Relaxed structures: PtPb4

Films of PtPb4 with (101) faces were cut to different thicknesses. Each has the bulk's composition, and bare surfaces. The in-plane lattice was held at the bulk's, and all atoms relaxed.

PtPb4 (P4/nbm), relaxed in PBEsol (Quantum ESPRESSO):
{"group": "P4/nbm", "origin": 2, "cell": {"a": 6.714, "c": 5.886}, "sites": [["Pb", "8m", 0.0789, 0.5789, 0.7483], ["Pt", "2a", 0.25, 0.25, 0]]}

The (101) surface of PtPb4 (P4/nbm), 4.4 Å film, relaxed in PBEsol (Quantum ESPRESSO):
10
Lattice="6.7153 0 0 0 8.9281 0 0 0 15.9306" pbc="T T F"
Pb 6.159 2.723 6.199
Pb 2.242 4.456 6.528
Pb 2.097 0.83 7.34
Pb 4.415 6.9 7.297
Pt 3.96 2.771 7.943
Pt 6.113 4.799 7.988
Pb 5.658 0.671 8.634
Pb 1.26 6.74 8.591
Pb 1.116 3.114 9.403
Pb 3.914 4.847 9.731

The (101) surface of PtPb4 (P4/nbm), 6.7 Å film, relaxed in PBEsol (Quantum ESPRESSO):
15
Lattice="6.7153 0 0 0 8.9281 0 0 0 18.1485" pbc="T T F"
Pb 1.484 1.454 6.021
Pb 5.944 3.759 6.65
Pb 2.2 4.96 7.116
Pb 5.46 0.637 7.416
Pt 3.509 2.567 7.42
Pb 4.656 6.666 8.359
Pb 1.24 7.745 8.976
Pt 0.138 5.047 9.074
Pb 1.24 2.349 9.173
Pb 4.656 3.428 9.79
Pb 5.46 0.529 10.733
Pt 3.509 7.527 10.729
Pb 2.2 5.134 11.033
Pb 5.944 6.334 11.499
Pb 1.484 8.64 12.128

The (101) surface of PtPb4 (P4/nbm), 8.9 Å film, relaxed in PBEsol (Quantum ESPRESSO):
20
Lattice="6.7153 0 0 0 8.9281 0 0 0 20.3664" pbc="T T F"
Pb 1.811 0.536 6.555
Pb 5.494 4.258 6.686
Pb 1.915 5.141 6.977
Pb 5.286 0.802 7.238
Pt 3.286 2.724 7.394
Pb 4.435 6.805 8.523
Pb 0.965 2.535 8.927
Pb 1.303 7.648 9.146
Pt 6.703 5.172 9.225
Pb 4.507 3.365 9.799
Pb 5.566 0.324 10.567
Pt 3.37 7.445 11.141
Pb 2.055 4.969 11.221
Pb 2.392 1.154 11.439
Pb 5.638 5.812 11.843
Pt 0.072 0.965 12.972
Pb 4.787 2.887 13.128
Pb 1.443 7.476 13.389
Pb 4.579 8.359 13.68
Pb 1.547 3.153 13.812
